Relaxed structures: La3TiBi5

In La3TiBi5, a fraction x of the Ti atoms was replaced by Nb. Every composition used one cell of 18 atoms with 2 of these sites, and the atoms and the lattice relaxed.

La3TiBi5 (P63/mcm), relaxed in r2SCAN (VASP):
{"group": "P6_3/mcm", "cell": {"a": 9.832, "c": 6.474}, "sites": [["Bi", "4d", "1/3", "2/3", 0], ["Bi", "6g", 0, 0.2493, 0.75], ["La", "6g", 0, 0.3799, 0.25], ["Ti", "2b", 0, 0, 0]]}

La3TiBi5 (P63/mcm), relaxed in PBEsol (Quantum ESPRESSO):
{"group": "P6_3/mcm", "cell": {"a": 9.624, "c": 6.429}, "sites": [["Bi", "4d", "1/3", "2/3", 0], ["Bi", "6g", 0, 0.2529, 0.75], ["La", "6g", 0, 0.3829, 0.25], ["Ti", "2b", 0, 0, 0]]}

La6TiNbBi10 (P-31m), relaxed in PBEsol (Quantum ESPRESSO):
{"group": "P-31m", "cell": {"a": 9.638, "c": 6.407}, "sites": [["Bi", "2c", "1/3", "2/3", 0], ["Bi", "2d", "1/3", "2/3", 0.5], ["Bi", "6k", 0, 0.2561, 0.7479], ["La", "6k", 0, 0.3824, 0.2497], ["Nb", "1a", 0, 0, 0], ["Ti", "1b", 0, 0, 0.5]]}

La3NbBi5 (P63/mcm), relaxed in PBEsol (Quantum ESPRESSO):
{"group": "P6_3/mcm", "cell": {"a": 9.647, "c": 6.386}, "sites": [["Bi", "4d", "1/3", "2/3", 0], ["Bi", "6g", 0, 0.2593, 0.75], ["La", "6g", 0, 0.381, 0.25], ["Nb", "2b", 0, 0, 0]]}
